Crystal record: Mn6NiGe4 (R-3m)

The starting structure is that of LiFe6Ge4 (R-3m), with Li replaced by Ni, and Fe replaced by Mn.

VASP relaxed the atoms and the lattice in PBE, with PBE PAW potentials (Mn_pv, Ni_pv, Ge_d), a 520 eV cutoff, Gaussian smearing of 0.1 eV and 6×6×6 k-points along the computed cell's own vectors. The spins are collinear and spin–orbit coupling is left out, so no moment has an orbital part. An atom's moment is the part within a sphere round it, so the atoms' moments needn't add up to the cell's. In a test, such moments on V to Ni lay typically 0.2 to 0.4 μB from measured ordered moments. In a test, a search of spin orders like the one below ended with antiparallel spins for three in four known antiferromagnets, and with parallel ones for seven in eight ferromagnets.

Computing times, on virtual CPUs of a shared Intel Xeon server
Method | k-points | Work | Runs | Total CPU time
PBE (VASP) | 6×6×6 | 1 cell of 11 atoms, relaxed | 7 | 12 h
A total includes any relaxation, mostly from another method's geometry, and further runs for band edges, spin states, other properties or references, whose cells and meshes can differ.

A machine-learned potential finds that the relaxed structure, once disturbed, distorts and gains about 58 meV per atom or more. The PBE formation energy is against the pure elements, each relaxed by the same method, and has no fitted corrections. In a test on known compounds, such values lay typically 0.05 eV per atom from measured enthalpies, and over 0.18 in one case of ten. It doesn't show whether the crystal is stable against other compounds.

The crystal is trigonal (R-3m). Its 11-atom cell in POSCAR format:
Mn6NiGe4
1.0
-2.5815 4.4713 0
2.5815 4.4713 0
-2.5815 -1.4904 -6.4143
Mn Ni Ge
6 1 4
Direct
0.108 0.2894 0.6869
0.3975 0.7106 0.3131
0.3975 0.2051 0.3131
0.892 0.7106 0.3131
0.6025 0.7949 0.6869
0.6025 0.2894 0.6869
0 0 0
0.876 0.248 0.372
0.6678 0.6643 0.9965
0.3322 0.3357 0.0035
0.124 0.752 0.628

Spin moments in μB, in the same order of atoms:
PBE: 2.38 2.38 2.38 2.38 2.38 2.38 0.40 −0.14 −0.11 −0.11 −0.14

Net spin moment of the 11-atom cell: PBE gives 14.33 μB
Formation energy: PBE gives −0.019 eV/atom
Volume: PBE gives 13.46 Å³ per atom

In PBE the state given has parallel spins, and no gap or one of under 0.1 eV. Its spins started with sizes of 4 μB on Mn and 1.5 μB on Ni. The crystal was first relaxed from a start with parallel spins, and two other patterns of signs were then tried at that geometry. The first state is the one given. The nearest other had antiparallel spins that cancel, and lay 43 meV per atom of Mn or Ni above it. An order that wasn't tried may lie lower. The relaxation kept the symmetry of the atoms and their starting spins. Any distortions of under 0.02 Å were then averaged out.